Relaxed structures: AuCuSi

Films of AuCuSi with (110) faces were cut to different thicknesses. Each has the bulk's composition, and bare surfaces. The in-plane lattice was held at the bulk's, and all atoms relaxed.

AuCuSi (F-43m), relaxed in vdW-DF3-opt1 (Quantum ESPRESSO):
{"group": "F-43m", "cell": {"a": 5.741}, "sites": [["Au", "4b", 0, 0, 0.5], ["Cu", "4a", 0, 0, 0], ["Si", "4c", 0.25, 0.25, 0.25]]}

AuCuSi (F-43m), relaxed in r2SCAN+rVV10+SOC (our DFT code):
{"group": "F-43m", "cell": {"a": 5.712}, "sites": [["Au", "4b", 0, 0, 0.5], ["Cu", "4a", 0, 0, 0], ["Si", "4c", 0.25, 0.25, 0.25]]}

The (110) surface of AuCuSi (F-43m), 4.0 Å film, relaxed in r2SCAN (our DFT code):
6
Lattice="5.7426 0 0 0 4.0606 0 0 0 15.0215" pbc="T T F"
Si 4.293 0 6.471
Cu 3 2.03 6.68
Au 5.627 2.03 6.66
Cu 0.129 0 8.342
Au 2.756 0 8.361
Si 1.422 2.03 8.55

The (110) surface of AuCuSi (F-43m), 4.0 Å film, relaxed in PBEsol (our DFT code):
6
Lattice="5.7145 0 0 0 4.0408 0 0 0 15.0215" pbc="T T F"
Si 4.269 0 6.47
Au 5.612 2.02 6.648
Cu 2.976 2.02 6.68
Cu 0.119 0 8.341
Au 2.755 0 8.374
Si 1.412 2.02 8.552

The (110) surface of AuCuSi (F-43m), 4.0 Å film, relaxed in vdW-DF3-opt1 (Quantum ESPRESSO):
6
Lattice="5.7404 0 0 0 4.0591 0 0 0 15.0215" pbc="T T F"
Si 4.281 0 6.46
Au 5.656 2.03 6.622
Cu 2.979 2.03 6.672
Cu 0.109 0 8.349
Au 2.786 0 8.399
Si 1.41 2.03 8.561

The (110) surface of AuCuSi (F-43m), 4.0 Å film, relaxed in r2SCAN+rVV10+SOC (our DFT code):
6
Lattice="5.7121 0 0 0 4.0391 0 0 0 15.0215" pbc="T T F"
Si 4.275 0 6.459
Cu 2.976 2.02 6.674
Au 5.601 2.02 6.674
Cu 0.12 0 8.347
Au 2.745 0 8.348
Si 1.419 2.02 8.562

The (110) surface of AuCuSi (F-43m), 6.1 Å film, relaxed in r2SCAN (our DFT code):
9
Lattice="5.7426 0 0 0 4.0606 0 0 0 17.043" pbc="T T F"
Si 4.275 0 6.41
Cu 2.981 2.03 6.684
Au 5.628 2.03 6.669
Au 2.941 0 8.521
Cu 5.713 0 8.521
Si 1.469 2.03 8.521
Cu 2.981 2.03 10.359
Au 5.628 2.03 10.374
Si 4.275 0 10.633

The (110) surface of AuCuSi (F-43m), 6.1 Å film, relaxed in PBEsol (our DFT code):
9
Lattice="5.7145 0 0 0 4.0408 0 0 0 17.043" pbc="T T F"
Si 4.252 0 6.405
Cu 2.959 2.02 6.684
Au 5.61 2.02 6.664
Au 2.932 0 8.521
Cu 5.683 0 8.521
Si 1.459 2.02 8.521
Cu 2.959 2.02 10.359
Au 5.61 2.02 10.379
Si 4.252 0 10.638

The (110) surface of AuCuSi (F-43m), 6.1 Å film, relaxed in vdW-DF3-opt1 (Quantum ESPRESSO):
9
Lattice="5.7404 0 0 0 4.0591 0 0 0 17.043" pbc="T T F"
Si 4.259 0 6.369
Cu 2.968 2.03 6.664
Au 5.646 2.03 6.653
Au 2.956 0 8.521
Cu 5.699 0 8.521
Si 1.475 2.03 8.521
Cu 2.968 2.03 10.379
Au 5.646 2.03 10.39
Si 4.259 0 10.674

The (110) surface of AuCuSi (F-43m), 6.1 Å film, relaxed in r2SCAN+rVV10+SOC (our DFT code):
9
Lattice="5.7121 0 0 0 4.0391 0 0 0 17.043" pbc="T T F"
Si 4.258 0 6.414
Cu 2.957 2.02 6.681
Au 5.601 2.02 6.675
Au 2.926 0 8.521
Cu 5.681 0 8.521
Si 1.461 2.02 8.521
Cu 2.957 2.02 10.362
Au 5.601 2.02 10.368
Si 4.258 0 10.629

The (110) surface of AuCuSi (F-43m), 8.1 Å film, relaxed in r2SCAN (our DFT code):
12
Lattice="5.7426 0 0 0 4.0606 0 0 0 19.0645" pbc="T T F"
Si 4.293 0 6.413
Cu 2.998 2.03 6.694
Au 5.611 2.03 6.655
Au 2.9 0 8.485
Cu 5.734 0 8.512
Si 1.434 2.03 8.515
Si 4.305 0 10.549
Au 0.029 2.03 10.579
Cu 2.862 2.03 10.552
Cu 0.127 0 12.37
Au 2.74 0 12.41
Si 1.422 2.03 12.652

The (110) surface of AuCuSi (F-43m), 8.1 Å film, relaxed in PBEsol (our DFT code):
12
Lattice="5.7145 0 0 0 4.0408 0 0 0 19.0645" pbc="T T F"
Si 4.27 0 6.416
Cu 2.977 2.02 6.704
Au 5.591 2.02 6.661
Au 2.887 0 8.489
Cu 5.705 0 8.514
Si 1.427 2.02 8.525
Si 4.284 0 10.54
Au 0.029 2.02 10.576
Cu 2.848 2.02 10.55
Cu 0.12 0 12.361
Au 2.734 0 12.403
Si 1.413 2.02 12.648

The (110) surface of AuCuSi (F-43m), 8.1 Å film, relaxed in vdW-DF3-opt1 (Quantum ESPRESSO):
12
Lattice="5.7404 0 0 0 4.0591 0 0 0 19.0645" pbc="T T F"
Si 4.277 0 6.379
Au 5.621 2.03 6.647
Cu 2.987 2.03 6.684
Au 2.908 0 8.487
Cu 5.729 0 8.498
Si 1.44 2.03 8.521
Si 4.31 0 10.543
Au 0.038 2.03 10.578
Cu 2.859 2.03 10.566
Cu 0.117 0 12.381
Au 2.751 0 12.417
Si 1.406 2.03 12.686

The (110) surface of AuCuSi (F-43m), 8.1 Å film, relaxed in r2SCAN+rVV10+SOC (our DFT code):
12
Lattice="5.7121 0 0 0 4.0391 0 0 0 19.0645" pbc="T T F"
Si 4.275 0 6.421
Cu 2.975 2.02 6.702
Au 5.583 2.02 6.673
Au 2.887 0 8.488
Cu 5.702 0 8.522
Si 1.426 2.02 8.525
Si 4.282 0 10.54
Cu 2.846 2.02 10.543
Au 0.031 2.02 10.577
Cu 0.119 0 12.363
Au 2.727 0 12.391
Si 1.419 2.02 12.644

The (110) surface of AuCuSi (F-43m), 10.1 Å film, relaxed in r2SCAN (our DFT code):
15
Lattice="5.7426 0 0 0 4.0606 0 0 0 21.086" pbc="T T F"
Si 4.273 0 6.426
Au 5.608 2.03 6.647
Cu 2.985 2.03 6.678
Au 2.894 0 8.521
Cu 5.732 0 8.518
Si 1.447 2.03 8.476
Si 4.323 0 10.543
Au 0.04 2.03 10.543
Cu 2.877 2.03 10.543
Au 2.894 0 12.565
Cu 5.732 0 12.568
Si 1.447 2.03 12.61
Cu 2.985 2.03 14.408
Au 5.608 2.03 14.439
Si 4.273 0 14.66

The (110) surface of AuCuSi (F-43m), 10.1 Å film, relaxed in PBEsol (our DFT code):
15
Lattice="5.7145 0 0 0 4.0408 0 0 0 21.086" pbc="T T F"
Si 4.251 0 6.433
Cu 2.964 2.02 6.691
Au 5.589 2.02 6.655
Au 2.881 0 8.529
Cu 5.704 0 8.524
Si 1.439 2.02 8.491
Si 4.302 0 10.543
Au 0.038 2.02 10.543
Cu 2.865 2.02 10.543
Au 2.881 0 12.557
Cu 5.704 0 12.562
Si 1.439 2.02 12.595
Cu 2.964 2.02 14.395
Au 5.589 2.02 14.431
Si 4.251 0 14.653

The (110) surface of AuCuSi (F-43m), 10.1 Å film, relaxed in vdW-DF3-opt1 (Quantum ESPRESSO):
15
Lattice="5.7404 0 0 0 4.0591 0 0 0 21.086" pbc="T T F"
Si 4.255 0 6.382
Au 5.622 2.03 6.624
Cu 2.968 2.03 6.657
Au 2.901 0 8.518
Cu 5.724 0 8.506
Si 1.448 2.03 8.473
Si 4.329 0 10.543
Au 0.05 2.03 10.543
Cu 2.882 2.03 10.543
Au 2.901 0 12.568
Cu 5.724 0 12.58
Si 1.448 2.03 12.613
Cu 2.968 2.03 14.429
Au 5.622 2.03 14.462
Si 4.255 0 14.704

The (110) surface of AuCuSi (F-43m), 10.1 Å film, relaxed in r2SCAN+rVV10+SOC (our DFT code):
15
Lattice="5.7121 0 0 0 4.0391 0 0 0 21.086" pbc="T T F"
Si 4.257 0 6.435
Cu 2.961 2.02 6.683
Au 5.583 2.02 6.662
Au 2.882 0 8.525
Cu 5.699 0 8.526
Si 1.437 2.02 8.491
Si 4.298 0 10.543
Au 0.039 2.02 10.543
Cu 2.86 2.02 10.543
Au 2.882 0 12.561
Cu 5.699 0 12.56
Si 1.437 2.02 12.595
Cu 2.961 2.02 14.402
Au 5.583 2.02 14.424
Si 4.257 0 14.651
